Relaxed structures: Ag2WO4

In Ag2WO4, one Ag atom in 16 (site 3 of 4) was replaced by Mg, Zn or Cd. All runs used one cell of 56 atoms, in which the atoms and the lattice relaxed.

Cd substituting for Ag (site 3 of 4) in Ag2WO4 (Pnnm), 1 in 16, relaxed in HSE06 (doubtful: it relaxed to a cell whose proportions differ from the given one's by over 8%):
56
Lattice="6.0883 0.0199 0 0.0314 10.3281 0 0 0 12.6539" pbc="T T T"
O 4.138 1.503 1.303
O 1.982 8.845 1.303
O 2.152 3.43 1.368
O 3.967 6.918 1.368
W 3.044 0.01 1.725
Ag 0.042 2.519 1.988
Ag 6.078 7.829 1.988
Cd 3.06 5.174 2.414
O 1.919 0.827 2.823
O 4.201 9.521 2.823
O 4.917 4.449 3.359
O 1.202 5.899 3.359
Ag 0 0 3.698
Ag 3.012 2.578 4.363
Ag 3.108 7.77 4.363
W 0.016 5.164 4.484
O 5.074 1.836 4.89
O 1.046 3.633 4.865
O 5.074 6.715 4.865
O 1.046 8.512 4.89
O 5.157 4.301 6.226
Ag 3.06 5.174 6.24
O 0.963 6.047 6.226
Ag 3.044 0.01 6.288
O 1.37 1.299 6.26
W 6.063 2.429 6.257
W 0.056 7.919 6.257
O 4.749 9.049 6.26
O 5.072 1.848 7.624
O 1.069 3.65 7.581
O 5.051 6.698 7.581
O 1.048 8.5 7.624
W 0.016 5.164 8.011
Ag 3.023 2.645 8.247
Ag 3.097 7.703 8.247
Ag 0 0 8.825
O 4.968 4.394 9.115
O 1.152 5.954 9.115
O 1.913 0.811 9.746
O 4.207 9.537 9.746
Ag 3.06 5.174 10.019
Ag 6.092 2.553 10.531
Ag 0.028 7.795 10.531
W 3.044 0.01 10.846
O 4.127 1.511 11.268
O 2.053 3.355 11.283
O 4.067 6.993 11.283
O 1.992 8.837 11.268
Ag 0.016 5.164 12.53
Ag 0 0 12.622
O 2.109 0.926 12.621
W 3.078 2.747 12.605
O 4.48 3.846 12.586
O 1.639 6.502 12.586
W 3.042 7.601 12.605
O 4.011 9.422 12.621
